Relaxed structures: Cd3ZnS4

In Cd3ZnS4, one Zn atom in 4 was replaced by Li, In or Hg. All runs used one cell of 32 atoms, in which the atoms and the lattice relaxed.

Cd3ZnS4 (R3m), relaxed in r2SCAN+SOC:
{"group": "R3m", "cell": {"a": 4.058, "c": 40.157}, "sites": [["Cd", "3a", 0, 0, 0.5025], ["Cd", "3a", 0, 0, 0.7495], ["Cd", "3a", 0, 0, 0.9965], ["S", "3a", 0, 0, 0.1921], ["S", "3a", 0, 0, 0.4395], ["S", "3a", 0, 0, 0.6865], ["S", "3a", 0, 0, 0.9333], ["Zn", "3a", 0, 0, 0.25]]}

Cd3ZnS4 (R3m), relaxed in HISS:
{"group": "R3m", "cell": {"a": 4.048, "c": 39.982}, "sites": [["Cd", "3a", 0, 0, 0.5024], ["Cd", "3a", 0, 0, 0.7496], ["Cd", "3a", 0, 0, 0.9968], ["S", "3a", 0, 0, 0.1918], ["S", "3a", 0, 0, 0.4393], ["S", "3a", 0, 0, 0.6866], ["S", "3a", 0, 0, 0.9335], ["Zn", "3a", 0, 0, 0.25]]}

Li substituting for Zn in Cd3ZnS4 (R3m), 1 in 4, relaxed in r2SCAN:
{"group": "R3m", "cell": {"a": 8.122, "c": 40.175}, "sites": [["Cd", "3a", 0, 0, 0.0047], ["Cd", "3a", 0, 0, 0.2498], ["Cd", "3a", 0, 0, 0.4971], ["Cd", "9b", 0.0001, 0.5, 0.2509], ["Cd", "9b", 0.0033, 0.5016, 0.0044], ["Cd", "9b", 0.0045, 0.5022, 0.4972], ["Li", "3a", 0, 0, 0.7487], ["S", "3a", 0, 0, 0.0675], ["S", "3a", 0, 0, 0.3123], ["S", "3a", 0, 0, 0.5605], ["S", "3a", 0, 0, 0.808], ["S", "9b", 0.0003, 0.5001, 0.3138], ["S", "9b", 0.0008, 0.5004, 0.5605], ["S", "9b", 0.0011, 0.5005, 0.8079], ["S", "9b", 0.011, 0.5055, 0.0665], ["Zn", "9b", 0.1709, 0.3417, 0.0826]]}

Li substituting for Zn in Cd3ZnS4 (R3m), 1 in 4, relaxed in PBEsol:
{"group": "R3m", "cell": {"a": 8.053, "c": 39.79}, "sites": [["Cd", "3a", 0, 0, 0.5029], ["Cd", "3a", 0, 0, 0.7501], ["Cd", "3a", 0, 0, 0.9954], ["Cd", "9b", 0.1667, 0.3335, 0.0824], ["Cd", "9b", 0.1683, 0.3367, 0.3289], ["Cd", "9b", 0.1691, 0.3383, 0.8361], ["Li", "3a", 0, 0, 0.2518], ["S", "3a", 0, 0, 0.1923], ["S", "3a", 0, 0, 0.4395], ["S", "3a", 0, 0, 0.6876], ["S", "3a", 0, 0, 0.9325], ["S", "9b", 0.1669, 0.3337, 0.0195], ["S", "9b", 0.1671, 0.3342, 0.7728], ["S", "9b", 0.1673, 0.3346, 0.5253], ["S", "9b", 0.1717, 0.3434, 0.2668], ["Zn", "9b", 0.008, 0.504, 0.2509]]}

Li substituting for Zn in Cd3ZnS4 (R3m), 1 in 4, relaxed in r2SCAN+SOC:
{"group": "R3m", "cell": {"a": 8.121, "c": 40.146}, "sites": [["Cd", "3a", 0, 0, 0.5029], ["Cd", "3a", 0, 0, 0.7502], ["Cd", "3a", 0, 0, 0.9954], ["Cd", "9b", 0.1667, 0.3334, 0.0824], ["Cd", "9b", 0.1683, 0.3366, 0.329], ["Cd", "9b", 0.1689, 0.3378, 0.8361], ["Li", "3a", 0, 0, 0.2513], ["S", "3a", 0, 0, 0.1919], ["S", "3a", 0, 0, 0.4395], ["S", "3a", 0, 0, 0.6877], ["S", "3a", 0, 0, 0.9325], ["S", "9b", 0.1668, 0.3336, 0.0196], ["S", "9b", 0.167, 0.3341, 0.7728], ["S", "9b", 0.1672, 0.3343, 0.5254], ["S", "9b", 0.1721, 0.3443, 0.2668], ["Zn", "9b", 0.0085, 0.5042, 0.2508]]}

In substituting for Zn in Cd3ZnS4 (R3m), 1 in 4, relaxed in r2SCAN:
{"group": "R3m", "cell": {"a": 8.22, "c": 40.162}, "sites": [["Cd", "3a", 0, 0, 0.5022], ["Cd", "3a", 0, 0, 0.7509], ["Cd", "3a", 0, 0, 0.9964], ["Cd", "9b", 0.0031, 0.5015, 0.5017], ["Cd", "9b", 0.1669, 0.3338, 0.0828], ["Cd", "9b", 0.1683, 0.3366, 0.3316], ["In", "3a", 0, 0, 0.2535], ["S", "3a", 0, 0, 0.1898], ["S", "3a", 0, 0, 0.4389], ["S", "3a", 0, 0, 0.6879], ["S", "3a", 0, 0, 0.9326], ["S", "9b", 0.0007, 0.5004, 0.686], ["S", "9b", 0.1667, 0.3335, 0.5247], ["S", "9b", 0.1673, 0.3347, 0.7721], ["S", "9b", 0.1795, 0.3589, 0.2678], ["Zn", "9b", 0.1675, 0.335, 0.5826]]}

In substituting for Zn in Cd3ZnS4 (R3m), 1 in 4, relaxed in PBEsol:
{"group": "R3m", "cell": {"a": 8.147, "c": 39.861}, "sites": [["Cd", "3a", 0, 0, 0.5021], ["Cd", "3a", 0, 0, 0.7506], ["Cd", "3a", 0, 0, 0.9967], ["Cd", "9b", 0.0048, 0.5024, 0.5015], ["Cd", "9b", 0.167, 0.334, 0.0829], ["Cd", "9b", 0.1679, 0.3359, 0.3318], ["In", "3a", 0, 0, 0.2524], ["S", "3a", 0, 0, 0.1889], ["S", "3a", 0, 0, 0.439], ["S", "3a", 0, 0, 0.6877], ["S", "3a", 0, 0, 0.9329], ["S", "9b", 0, 0.5, 0.1914], ["S", "9b", 0.0008, 0.5004, 0.6862], ["S", "9b", 0.1671, 0.3342, 0.772], ["S", "9b", 0.1785, 0.3571, 0.2679], ["Zn", "9b", 0.1681, 0.3361, 0.5828]]}

In substituting for Zn in Cd3ZnS4 (R3m), 1 in 4, relaxed in r2SCAN+SOC:
{"group": "R3m", "cell": {"a": 8.217, "c": 40.155}, "sites": [["Cd", "3a", 0, 0, 0.5022], ["Cd", "3a", 0, 0, 0.7509], ["Cd", "3a", 0, 0, 0.9963], ["Cd", "9b", 0.0033, 0.5016, 0.5017], ["Cd", "9b", 0.1669, 0.3338, 0.0828], ["Cd", "9b", 0.1683, 0.3366, 0.3316], ["In", "3a", 0, 0, 0.2534], ["S", "3a", 0, 0, 0.1897], ["S", "3a", 0, 0, 0.4389], ["S", "3a", 0, 0, 0.6879], ["S", "3a", 0, 0, 0.9325], ["S", "9b", 0.0008, 0.5004, 0.686], ["S", "9b", 0.1667, 0.3335, 0.5247], ["S", "9b", 0.1673, 0.3346, 0.7721], ["S", "9b", 0.1795, 0.3591, 0.2678], ["Zn", "9b", 0.1673, 0.3347, 0.5827]]}

In substituting for Zn in Cd3ZnS4 (R3m), 1 in 4, relaxed in HSE06:
{"group": "R3m", "cell": {"a": 8.241, "c": 40.255}, "sites": [["Cd", "3a", 0, 0, 0.0032], ["Cd", "3a", 0, 0, 0.2493], ["Cd", "3a", 0, 0, 0.4979], ["Cd", "9b", 0.0005, 0.5002, 0.2503], ["Cd", "9b", 0.0025, 0.5013, 0.0015], ["Cd", "9b", 0.1686, 0.3372, 0.8318], ["In", "3a", 0, 0, 0.7473], ["S", "3a", 0, 0, 0.067], ["S", "3a", 0, 0, 0.3124], ["S", "3a", 0, 0, 0.5612], ["S", "3a", 0, 0, 0.8105], ["S", "9b", 0.0002, 0.5001, 0.8089], ["S", "9b", 0.0009, 0.5004, 0.5614], ["S", "9b", 0.021, 0.5105, 0.0654], ["S", "9b", 0.167, 0.3341, 0.6472], ["Zn", "9b", 0.0022, 0.5011, 0.7506]]}

Hg substituting for Zn in Cd3ZnS4 (R3m), 1 in 4, relaxed in r2SCAN:
{"group": "R3m", "cell": {"a": 8.176, "c": 40.251}, "sites": [["Cd", "3a", 0, 0, 0.0036], ["Cd", "3a", 0, 0, 0.2499], ["Cd", "3a", 0, 0, 0.4973], ["Cd", "9b", 0.0006, 0.5003, 0.2504], ["Cd", "9b", 0.0022, 0.5011, 0.0023], ["Cd", "9b", 0.1686, 0.3372, 0.8316], ["Hg", "3a", 0, 0, 0.7488], ["S", "3a", 0, 0, 0.067], ["S", "3a", 0, 0, 0.3125], ["S", "3a", 0, 0, 0.5605], ["S", "3a", 0, 0, 0.8124], ["S", "9b", 0.0005, 0.5002, 0.8081], ["S", "9b", 0.0202, 0.5101, 0.0653], ["S", "9b", 0.1667, 0.3335, 0.8946], ["S", "9b", 0.1669, 0.3338, 0.6469], ["Zn", "9b", 0, 0.5, 0.7501]]}

Hg substituting for Zn in Cd3ZnS4 (R3m), 1 in 4, relaxed in PBEsol:
{"group": "R3m", "cell": {"a": 8.107, "c": 39.893}, "sites": [["Cd", "3a", 0, 0, 0.0035], ["Cd", "3a", 0, 0, 0.25], ["Cd", "3a", 0, 0, 0.4974], ["Cd", "9b", 0.0006, 0.5003, 0.2504], ["Cd", "9b", 0.002, 0.501, 0.0022], ["Cd", "9b", 0.1687, 0.3374, 0.8317], ["Hg", "3a", 0, 0, 0.7489], ["S", "3a", 0, 0, 0.0669], ["S", "3a", 0, 0, 0.3125], ["S", "3a", 0, 0, 0.5606], ["S", "3a", 0, 0, 0.8124], ["S", "9b", 0.0004, 0.5002, 0.8082], ["S", "9b", 0.0194, 0.5097, 0.0653], ["S", "9b", 0.1667, 0.3335, 0.8946], ["S", "9b", 0.1669, 0.3339, 0.6469], ["Zn", "9b", 0.0003, 0.5001, 0.75]]}

Hg substituting for Zn in Cd3ZnS4 (R3m), 1 in 4, relaxed in r2SCAN+SOC:
{"group": "R3m", "cell": {"a": 8.171, "c": 40.236}, "sites": [["Cd", "3a", 0, 0, 0.5027], ["Cd", "3a", 0, 0, 0.75], ["Cd", "3a", 0, 0, 0.9964], ["Cd", "9b", 0.0038, 0.5019, 0.5018], ["Cd", "9b", 0.1669, 0.3339, 0.0829], ["Cd", "9b", 0.1677, 0.3354, 0.331], ["Hg", "3a", 0, 0, 0.2512], ["S", "3a", 0, 0, 0.1878], ["S", "3a", 0, 0, 0.4395], ["S", "3a", 0, 0, 0.6875], ["S", "3a", 0, 0, 0.933], ["S", "9b", 0.0001, 0.5001, 0.4388], ["S", "9b", 0.0005, 0.5002, 0.6864], ["S", "9b", 0.1669, 0.3338, 0.5253], ["S", "9b", 0.1764, 0.3528, 0.2679], ["Zn", "9b", 0.1667, 0.3335, 0.5832]]}

Hg substituting for Zn in Cd3ZnS4 (R3m), 1 in 4, relaxed in HISS:
{"group": "R3m", "cell": {"a": 8.145, "c": 40.08}, "sites": [["Cd", "3a", 0, 0, 0.0033], ["Cd", "3a", 0, 0, 0.25], ["Cd", "3a", 0, 0, 0.4974], ["Cd", "9b", 0.0004, 0.5002, 0.2503], ["Cd", "9b", 0.002, 0.501, 0.0021], ["Cd", "9b", 0.1684, 0.3368, 0.8316], ["Hg", "3a", 0, 0, 0.749], ["S", "3a", 0, 0, 0.0667], ["S", "3a", 0, 0, 0.3126], ["S", "3a", 0, 0, 0.5607], ["S", "3a", 0, 0, 0.8123], ["S", "9b", 0.0004, 0.5002, 0.8084], ["S", "9b", 0.0178, 0.5089, 0.0652], ["S", "9b", 0.1668, 0.3336, 0.8947], ["S", "9b", 0.1669, 0.3338, 0.6469], ["Zn", "9b", 0.1667, 0.3334, 0.0835]]}

Hg substituting for Zn in Cd3ZnS4 (R3m), 1 in 4, relaxed in HSE06:
{"group": "R3m", "cell": {"a": 8.196, "c": 40.306}, "sites": [["Cd", "3a", 0, 0, 0.5026], ["Cd", "3a", 0, 0, 0.75], ["Cd", "3a", 0, 0, 0.9967], ["Cd", "9b", 0.0035, 0.5017, 0.5017], ["Cd", "9b", 0.1669, 0.3338, 0.083], ["Cd", "9b", 0.1677, 0.3353, 0.3313], ["Hg", "3a", 0, 0, 0.2509], ["S", "3a", 0, 0, 0.1876], ["S", "3a", 0, 0, 0.4393], ["S", "3a", 0, 0, 0.6874], ["S", "3a", 0, 0, 0.9333], ["S", "9b", 0.0003, 0.5001, 0.4386], ["S", "9b", 0.0004, 0.5002, 0.6865], ["S", "9b", 0.1669, 0.3338, 0.5249], ["S", "9b", 0.1756, 0.3512, 0.2682], ["Zn", "9b", 0, 0.5, 0.2499]]}
